Relaxed structures: NaCuO

In NaCuO, every Na atom was replaced by Li or K. Each began in the structure of NaCuO, and the atoms and the lattice relaxed within its symmetry.

NaCuO (I4/mmm), relaxed in PBEsol (Quantum ESPRESSO):
{"group": "I4/mmm", "cell": {"a": 8.741, "c": 4.7}, "sites": [["Cu", "8h", 0.1484, 0.1484, 0.5], ["Na", "8i", 0, 0.3238, 0], ["O", "8j", 0, 0.2947, 0.5]]}

LiCuO (I4/mmm), relaxed in PBEsol (Quantum ESPRESSO):
{"group": "I4/mmm", "cell": {"a": 8.348, "c": 3.82}, "sites": [["Cu", "8h", 0.1594, 0.1594, 0.5], ["Li", "8i", 0, 0.3498, 0], ["O", "8j", 0, 0.3104, 0.5]]}

KCuO (I4/mmm), relaxed in PBEsol (Quantum ESPRESSO):
{"group": "I4/mmm", "cell": {"a": 9.168, "c": 5.446}, "sites": [["Cu", "8h", 0.1397, 0.1397, 0.5], ["K", "8i", 0, 0.3092, 0], ["O", "8j", 0, 0.2804, 0.5]]}
